Relaxed structures: HfMoS4

One point defect at a time was put into HfMoS4: S vacancy (next to 3 Hf); Mo vacancy; Mo-on-Hf antisite. The perfect cell has 24 atoms. Its lattice was held, and the atoms relaxed.

A neutral S vacancy (next to 3 Hf) in HfMoS4 (P-6m2), 24-atom cell, relaxed in PBE+D3(BJ) (VASP):
{"group": "P3m1", "cell": {"a": 6.648, "c": 12.025}, "sites": [["Hf", "1c", "2/3", "1/3", 0.0009], ["Hf", "3d", 0.1836, 0.3672, 0.9951], ["Mo", "1a", 0, 0, 0.4992], ["Mo", "3d", 0.5, 0.0001, 0.4992], ["S", "1a", 0, 0, 0.901], ["S", "1c", "2/3", "1/3", 0.3738], ["S", "1c", "2/3", "1/3", 0.6245], ["S", "3d", 0.1663, 0.3327, 0.6248], ["S", "3d", 0.1664, 0.3328, 0.3737], ["S", "3d", 0.5012, 0.0025, 0.1361], ["S", "3d", 0.5025, 0.005, 0.8599]]}

A neutral Mo vacancy in HfMoS4 (P-6m2), 24-atom cell, relaxed in PBE+D3(BJ) (VASP) (doubtful: the cell, or its vacuum, may be too small for this result):
23
Lattice="6.6484 0 0 -3.3242 5.7577 0 0 0 12.0251" pbc="T T T"
Hf 1.643 0.964 0.171
S 1.68 4.782 1.55
S 3.343 1.957 1.623
S -1.691 4.754 1.623
S -0.058 1.947 1.658
S 4.482 0.549 4.369
S 0.098 4.471 4.369
S 3.405 3.785 4.624
S 1.39 1.111 4.761
Mo 3.204 1.815 6.093
Mo -1.637 4.945 6.093
Mo 1.693 4.774 6.159
S 5.108 0.96 7.348
S 0.055 3.723 7.348
S 3.42 3.777 7.582
S 1.869 0.834 7.757
S 0.02 1.901 10.445
S 3.278 1.882 10.425
S -1.658 4.847 10.425
S 1.629 4.811 10.356
Hf 3.311 3.84 11.906
Hf 4.973 0.962 11.993
Hf -0.014 3.84 11.993

A neutral Mo-on-Hf antisite in HfMoS4 (P-6m2), 24-atom cell, relaxed in PBE+D3(BJ) (VASP):
{"group": "P-6m2", "cell": {"a": 6.648, "c": 12.025}, "sites": [["Hf", "3j", 0.0035, 0.5018, 0], ["Mo", "1a", 0, 0, 0], ["Mo", "1d", "1/3", "2/3", 0.5], ["Mo", "3k", 0.3334, 0.1667, 0.5], ["S", "2g", 0, 0, 0.3745], ["S", "2h", "1/3", "2/3", 0.1369], ["S", "6n", 0.3187, 0.1594, 0.1306], ["S", "6n", 0.5001, 0.0002, 0.3745]]}
